Relaxed structures: Cu2InAlO4

In Cu2InAlO4, every In atom was replaced by Sc or Ga. Each began in the structure of Cu2InAlO4, and the atoms and the lattice relaxed within its symmetry.

Cu2GaAlO4 (P-3m1), held on the lattice of Cu2InAlO4, relaxed in PBE (VASP):
{"group": "P-3m1", "cell": {"a": 3.111, "c": 11.668}, "sites": [["Al", "1b", 0, 0, 0.5], ["Cu", "2d", "1/3", "2/3", 0.2535], ["Ga", "1a", 0, 0, 0], ["O", "2d", "1/3", "2/3", 0.0886], ["O", "2d", "1/3", "2/3", 0.4188]]}
